Relaxed structures: SnWO5

In SnWO5, every Sn atom was replaced by Hf or Pb. Each began in the structure of SnWO5, and the atoms and the lattice relaxed within its symmetry.

PbWO5 (Pm), held on the lattice of SnWO5, relaxed in PBEsol (VASP):
{"group": "Pm", "cell": {"a": 3.794, "b": 3.778, "c": 6.73, "beta": 98.02}, "sites": [["O", "1a", 0.2099, 0, 0.8129], ["O", "1a", 0.6724, 0, 0.5055], ["O", "1a", 0.7473, 0, 0.0759], ["O", "1b", 0.162, 0.5, 0.3136], ["O", "1b", 0.689, 0.5, 0.7863], ["Pb", "1a", 0.2969, 0, 0.232], ["W", "1a", 0.7225, 0, 0.7738]]}
